Relaxed structures: ScOF

One point defect at a time was put into ScOF: O vacancy; F vacancy. The perfect cell has 48 atoms. Its lattice was held, and the atoms relaxed.

ScOF (Fddd), relaxed in HSE06:
{"group": "Fddd", "origin": 2, "cell": {"a": 6.977, "b": 8.031, "c": 9.943}, "sites": [["F", "16d", 0, 0, 0.5], ["O", "16g", 0.125, 0.125, 0.2592], ["Sc", "16f", 0.125, 0.3253, 0.125]]}

ScOF (Fddd), relaxed in PBEsol:
{"group": "Fddd", "origin": 2, "cell": {"a": 6.94, "b": 8.004, "c": 9.909}, "sites": [["F", "16d", 0, 0, 0.5], ["O", "16g", 0.125, 0.125, 0.2592], ["Sc", "16f", 0.125, 0.3251, 0.125]]}

ScOF (Fddd), relaxed in r2SCAN+D3(BJ)-ATM:
{"group": "Fddd", "origin": 2, "cell": {"a": 6.943, "b": 8.028, "c": 9.93}, "sites": [["F", "16d", 0, 0, 0.5], ["O", "16g", 0.125, 0.125, 0.2594], ["Sc", "16f", 0.125, 0.3251, 0.125]]}

A neutral O vacancy in ScOF (Fddd), 48-atom cell, relaxed in HSE06:
{"group": "C2", "cell": {"a": 16.1, "b": 9.943, "c": 8.031, "beta": 119.92}, "sites": [["F", "4c", 0.0549, 0.7586, 0.1832], ["F", "4c", 0.0584, 0.4958, 0.9313], ["F", "4c", 0.0673, 0.0039, 0.4473], ["F", "4c", 0.0675, 0.2476, 0.6912], ["F", "4c", 0.1828, 0.0022, 0.3053], ["F", "4c", 0.1872, 0.7503, 0.5576], ["F", "4c", 0.1879, 0.2501, 0.0667], ["F", "4c", 0.1904, 0.4983, 0.8177], ["O", "2a", 0, 0.2533, 0], ["O", "2b", 0, 0.4901, 0.5], ["O", "2b", 0, 0.7601, 0.5], ["O", "4c", 0.1206, 0.0061, 0.873], ["O", "4c", 0.1248, 0.2447, 0.376], ["O", "4c", 0.1265, 0.512, 0.3764], ["O", "4c", 0.127, 0.7368, 0.8751], ["O", "4c", 0.2485, 0.7584, 0.2509], ["O", "4c", 0.2492, 0.4903, 0.2461], ["Sc", "4c", 0.0001, 0.6252, 0.3007], ["Sc", "4c", 0.0025, 0.1247, 0.2057], ["Sc", "4c", 0.1223, 0.8729, 0.0714], ["Sc", "4c", 0.1235, 0.376, 0.1732], ["Sc", "4c", 0.1267, 0.8725, 0.6766], ["Sc", "4c", 0.127, 0.3767, 0.5782], ["Sc", "4c", 0.2467, 0.1264, 0.9475], ["Sc", "4c", 0.2474, 0.1234, 0.5476]]}

A neutral O vacancy in ScOF (Fddd), 48-atom cell, relaxed in PBEsol:
{"group": "C2", "cell": {"a": 16.023, "b": 9.909, "c": 8.004, "beta": 119.97}, "sites": [["F", "4c", 0.0419, 0.7717, 0.1767], ["F", "4c", 0.048, 0.4859, 0.9145], ["F", "4c", 0.0757, 0.0102, 0.4689], ["F", "4c", 0.0777, 0.2402, 0.7095], ["F", "4c", 0.1646, 0.013, 0.2834], ["F", "4c", 0.1857, 0.755, 0.5404], ["F", "4c", 0.193, 0.2527, 0.087], ["F", "4c", 0.1973, 0.498, 0.8249], ["O", "2a", 0, 0.2451, 0], ["O", "2b", 0, 0.4872, 0.5], ["O", "2b", 0, 0.7613, 0.5], ["O", "4c", 0.1159, 0.9998, 0.8675], ["O", "4c", 0.1224, 0.2505, 0.3783], ["O", "4c", 0.1301, 0.7284, 0.8756], ["O", "4c", 0.131, 0.5159, 0.3863], ["O", "4c", 0.2452, 0.7604, 0.2513], ["O", "4c", 0.2454, 0.4924, 0.2381], ["Sc", "4c", 0.0015, 0.6258, 0.3053], ["Sc", "4c", 0.0088, 0.1161, 0.2113], ["Sc", "4c", 0.1165, 0.8668, 0.0612], ["Sc", "4c", 0.1184, 0.3792, 0.1722], ["Sc", "4c", 0.1293, 0.378, 0.5855], ["Sc", "4c", 0.1333, 0.8663, 0.6835], ["Sc", "4c", 0.2387, 0.1304, 0.9396], ["Sc", "4c", 0.2421, 0.1213, 0.544]]}

A neutral O vacancy in ScOF (Fddd), 48-atom cell, relaxed in r2SCAN:
{"group": "C2", "cell": {"a": 16.082, "b": 9.948, "c": 8.038, "beta": 119.99}, "sites": [["F", "4c", 0.045, 0.2319, 0.9117], ["F", "4c", 0.0503, 0.5122, 0.1824], ["F", "4c", 0.0738, 0.9913, 0.684], ["F", "4c", 0.0752, 0.7583, 0.4457], ["F", "4c", 0.1694, 0.9893, 0.0502], ["F", "4c", 0.1863, 0.2457, 0.8278], ["F", "4c", 0.1916, 0.7484, 0.301], ["F", "4c", 0.1953, 0.5022, 0.567], ["O", "2a", 0, 0.7528, 0], ["O", "2b", 0, 0.239, 0.5], ["O", "2b", 0, 0.5124, 0.5], ["O", "4c", 0.1171, 0.9986, 0.3652], ["O", "4c", 0.123, 0.7507, 0.8682], ["O", "4c", 0.1294, 0.2697, 0.3833], ["O", "4c", 0.13, 0.4846, 0.8759], ["O", "4c", 0.2459, 0.2399, 0.2405], ["O", "4c", 0.2463, 0.5083, 0.2526], ["Sc", "4c", 0.001, 0.3745, 0.698], ["Sc", "4c", 0.0073, 0.8818, 0.8047], ["Sc", "4c", 0.1177, 0.1314, 0.1716], ["Sc", "4c", 0.1196, 0.6215, 0.0669], ["Sc", "4c", 0.1288, 0.6225, 0.6737], ["Sc", "4c", 0.1315, 0.1321, 0.5814], ["Sc", "4c", 0.2407, 0.8705, 0.5397], ["Sc", "4c", 0.2434, 0.8781, 0.9422]]}

A neutral O vacancy in ScOF (Fddd), 48-atom cell, relaxed in r2SCAN+D3(BJ)-ATM:
{"group": "C2", "cell": {"a": 16.04, "b": 9.93, "c": 8.028, "beta": 120.03}, "sites": [["F", "4c", 0.043, 0.2301, 0.9089], ["F", "4c", 0.048, 0.5144, 0.1815], ["F", "4c", 0.0755, 0.9901, 0.683], ["F", "4c", 0.0773, 0.7596, 0.4455], ["F", "4c", 0.1661, 0.9873, 0.0473], ["F", "4c", 0.1859, 0.2442, 0.831], ["F", "4c", 0.193, 0.7479, 0.2989], ["F", "4c", 0.1966, 0.5021, 0.5683], ["O", "2a", 0, 0.7544, 0], ["O", "2b", 0, 0.2386, 0.5], ["O", "2b", 0, 0.5129, 0.5], ["O", "4c", 0.1163, 0.9998, 0.3647], ["O", "4c", 0.1224, 0.7497, 0.8667], ["O", "4c", 0.1298, 0.2713, 0.384], ["O", "4c", 0.1309, 0.4839, 0.8755], ["O", "4c", 0.2453, 0.5077, 0.2526], ["O", "4c", 0.2453, 0.2393, 0.2394], ["Sc", "4c", 0.0014, 0.3744, 0.6977], ["Sc", "4c", 0.0085, 0.8839, 0.8066], ["Sc", "4c", 0.1167, 0.1324, 0.1713], ["Sc", "4c", 0.1185, 0.6208, 0.0647], ["Sc", "4c", 0.1292, 0.6222, 0.6731], ["Sc", "4c", 0.133, 0.1334, 0.5828], ["Sc", "4c", 0.2391, 0.8696, 0.538], ["Sc", "4c", 0.2425, 0.8783, 0.9407]]}

A neutral F vacancy in ScOF (Fddd), 48-atom cell, spin-polarized, relaxed in HSE06:
{"group": "P-1", "cell": {"a": 8.031, "b": 9.461, "c": 9.461, "alpha": 63.39, "beta": 64.89, "gamma": 64.89}, "sites": [["F", "1b", 0, 0, 0.5], ["F", "1e", 0.5, 0.5, 0], ["F", "1g", 0, 0.5, 0.5], ["F", "2i", 0.1261, 0.1245, 0.6239], ["F", "2i", 0.1379, 0.1214, 0.1178], ["F", "2i", 0.2432, 0.7529, 0.7501], ["F", "2i", 0.247, 0.2533, 0.7483], ["F", "2i", 0.3754, 0.3735, 0.8743], ["F", "2i", 0.379, 0.3727, 0.3727], ["O", "2i", 0.0629, 0.3037, 0.3205], ["O", "2i", 0.0633, 0.5722, 0.052], ["O", "2i", 0.1861, 0.6784, 0.1977], ["O", "2i", 0.187, 0.9469, 0.927], ["O", "2i", 0.3125, 0.5541, 0.5705], ["O", "2i", 0.3143, 0.8221, 0.302], ["O", "2i", 0.4384, 0.1956, 0.1762], ["O", "2i", 0.4386, 0.928, 0.4463], ["Sc", "2i", 0.0126, 0.1874, 0.9375], ["Sc", "2i", 0.1114, 0.6887, 0.4373], ["Sc", "2i", 0.1383, 0.5608, 0.8122], ["Sc", "2i", 0.2389, 0.0617, 0.3117], ["Sc", "2i", 0.2626, 0.4379, 0.187], ["Sc", "2i", 0.3623, 0.9367, 0.6875], ["Sc", "2i", 0.3875, 0.8135, 0.0619], ["Sc", "2i", 0.4865, 0.3125, 0.563]]}

A neutral F vacancy in ScOF (Fddd), 48-atom cell, spin-polarized, relaxed in PBEsol:
{"group": "P-1", "cell": {"a": 8.004, "b": 9.42, "c": 9.42, "alpha": 63.46, "beta": 64.86, "gamma": 64.86}, "sites": [["F", "1b", 0, 0, 0.5], ["F", "1e", 0.5, 0.5, 0], ["F", "1g", 0, 0.5, 0.5], ["F", "2i", 0.1267, 0.1243, 0.6241], ["F", "2i", 0.1428, 0.1204, 0.1149], ["F", "2i", 0.2407, 0.754, 0.7495], ["F", "2i", 0.2474, 0.2535, 0.7485], ["F", "2i", 0.376, 0.3736, 0.874], ["F", "2i", 0.3808, 0.3712, 0.3719], ["O", "2i", 0.063, 0.3036, 0.3203], ["O", "2i", 0.0633, 0.5724, 0.0516], ["O", "2i", 0.1858, 0.6779, 0.1981], ["O", "2i", 0.1867, 0.9463, 0.927], ["O", "2i", 0.3124, 0.5537, 0.5704], ["O", "2i", 0.314, 0.8216, 0.3022], ["O", "2i", 0.4388, 0.1957, 0.1751], ["O", "2i", 0.4389, 0.9282, 0.4459], ["Sc", "2i", 0.0131, 0.1873, 0.9374], ["Sc", "2i", 0.1109, 0.6892, 0.4377], ["Sc", "2i", 0.1383, 0.5602, 0.8122], ["Sc", "2i", 0.2395, 0.0615, 0.3116], ["Sc", "2i", 0.2624, 0.4374, 0.1868], ["Sc", "2i", 0.3632, 0.9357, 0.6876], ["Sc", "2i", 0.3857, 0.8119, 0.0629], ["Sc", "2i", 0.4871, 0.3125, 0.5628]]}

A neutral F vacancy in ScOF (Fddd), 48-atom cell, spin-polarized, relaxed in r2SCAN:
{"group": "P-1", "cell": {"a": 8.038, "b": 9.455, "c": 9.455, "alpha": 63.48, "beta": 64.84, "gamma": 64.84}, "sites": [["F", "1b", 0, 0, 0.5], ["F", "1e", 0.5, 0.5, 0], ["F", "1g", 0, 0.5, 0.5], ["F", "2i", 0.128, 0.1244, 0.6218], ["F", "2i", 0.1422, 0.12, 0.116], ["F", "2i", 0.2402, 0.7539, 0.7499], ["F", "2i", 0.245, 0.2556, 0.7485], ["F", "2i", 0.3774, 0.3732, 0.8729], ["F", "2i", 0.381, 0.3715, 0.3719], ["O", "2i", 0.0628, 0.3041, 0.3202], ["O", "2i", 0.0641, 0.5724, 0.0509], ["O", "2i", 0.1858, 0.6787, 0.1979], ["O", "2i", 0.1868, 0.9475, 0.9259], ["O", "2i", 0.3126, 0.5542, 0.57], ["O", "2i", 0.3138, 0.8228, 0.3022], ["O", "2i", 0.4384, 0.1958, 0.1756], ["O", "2i", 0.4396, 0.9277, 0.4458], ["Sc", "2i", 0.0119, 0.1875, 0.9385], ["Sc", "2i", 0.111, 0.6893, 0.4373], ["Sc", "2i", 0.1389, 0.5593, 0.812], ["Sc", "2i", 0.2387, 0.062, 0.3127], ["Sc", "2i", 0.2626, 0.4381, 0.1868], ["Sc", "2i", 0.3632, 0.9352, 0.6873], ["Sc", "2i", 0.3865, 0.8151, 0.0619], ["Sc", "2i", 0.4863, 0.3125, 0.5636]]}

A neutral F vacancy in ScOF (Fddd), 48-atom cell, spin-polarized, relaxed in r2SCAN+D3(BJ)-ATM:
{"group": "P-1", "cell": {"a": 8.028, "b": 9.432, "c": 9.432, "alpha": 63.52, "beta": 64.81, "gamma": 64.81}, "sites": [["F", "1b", 0, 0, 0.5], ["F", "1e", 0.5, 0.5, 0], ["F", "1g", 0, 0.5, 0.5], ["F", "2i", 0.1304, 0.1243, 0.6192], ["F", "2i", 0.1468, 0.1181, 0.1143], ["F", "2i", 0.2363, 0.7551, 0.7505], ["F", "2i", 0.2414, 0.2592, 0.7485], ["F", "2i", 0.3798, 0.3723, 0.8711], ["F", "2i", 0.3835, 0.3709, 0.371], ["O", "2i", 0.0627, 0.3047, 0.3196], ["O", "2i", 0.0654, 0.5722, 0.0498], ["O", "2i", 0.1856, 0.6798, 0.1975], ["O", "2i", 0.1867, 0.9487, 0.9245], ["O", "2i", 0.3127, 0.5549, 0.5691], ["O", "2i", 0.3132, 0.8234, 0.3025], ["O", "2i", 0.4385, 0.1962, 0.1752], ["O", "2i", 0.441, 0.9273, 0.445], ["Sc", "2i", 0.0106, 0.1877, 0.9399], ["Sc", "2i", 0.1106, 0.69, 0.4372], ["Sc", "2i", 0.1397, 0.5575, 0.8118], ["Sc", "2i", 0.2389, 0.0624, 0.3131], ["Sc", "2i", 0.2629, 0.4385, 0.1868], ["Sc", "2i", 0.3638, 0.9337, 0.687], ["Sc", "2i", 0.3856, 0.8179, 0.0615], ["Sc", "2i", 0.4856, 0.3126, 0.5649]]}
